Computed properties of CsRbAuI (F-43m)

The starting structure is a calculated one from the Alexandria database (agm001366226).

HSE06: hybrid DFT (VASP), gave the structure
r2SCAN: meta-GGA DFT (VASP), relaxed for itself
PET-MAD-S 1.6+D3(BJ): machine-learned potential, relaxed for itself
OFR2: meta-GGA DFT (VASP), relaxed for itself

Computing times, on virtual CPUs of a shared Intel Xeon server
Method | k-points | One run
HSE06 (VASP) | 4×4×4 | not given
r2SCAN (VASP) | 6×6×6 | not given
r2SCAN+D3(BJ) (GPAW) | 6×6×6 | 1.9 min on 2 CPUs
OFR2 (VASP) | 6×6×6 | not given
r2SCAN0 (VASP) | 3×3×3 | not given
PET-MAD-S 1.6+D3(BJ) | n/a | under 1 s on 1 CPU
One run is the wall time to compute the 4-atom cell from scratch, at fixed geometry with those k-points, plus any analysis of its bands, orbitals and charges, which differs between methods. Semilocal runs correct the energies, forces and stresses of HSE06 (VASP) for a coarse k-mesh, and a single run's time leaves them out.

Spin-orbit coupling is left out of the properties listed below, though the crystal holds I. The formation energy's elemental references include the I2 molecule. OFR2 is an orbital-free form of r2SCAN, made for metals, which takes the density's Laplacian in place of the kinetic energy density. OFR2 typically makes a semiconductor's gap 1.0 eV too narrow.

Cubic, F-43m (No. 216), with a = 8.901 Å
Rb 4b (0, 0, 1/2)
I 4d (1/4, 1/4, 3/4)
Cs 4a (0, 0, 0)
Au 4c (1/4, 1/4, 1/4)

Property | Method and value
Band gap (eV) | HSE06 gives 3.47, r2SCAN gives 3.30, OFR2 gives 3.06
Formation energy (eV/atom) | HSE06 gives −0.948, r2SCAN gives −1.073, PET-MAD-S 1.6+D3(BJ) gives −1.096, OFR2 gives −0.977
Volume per atom (Å³) | HSE06 gives 44.08, r2SCAN gives 42.30, PET-MAD-S 1.6+D3(BJ) gives 40.90, OFR2 gives 39.92
Bulk modulus (GPa) | PET-MAD-S 1.6+D3(BJ) gives 15
Harmonic-mean electron mass (m_e) | r2SCAN gives 0.428, OFR2 gives 0.414
Harmonic-mean hole mass (m_e) | r2SCAN gives 1.01, OFR2 gives 0.96

In HSE06 the gap is indirect; the valence edge is mainly Au s and I p. r2SCAN0 typically makes a semiconductor's gap 0.7 eV too wide. The hybrid r2SCAN0 in the program VASP disagrees on the band gap, giving 4.39 eV.

At 0 K, PBEsol in the program VASP finds no imaginary vibration at the zone centre.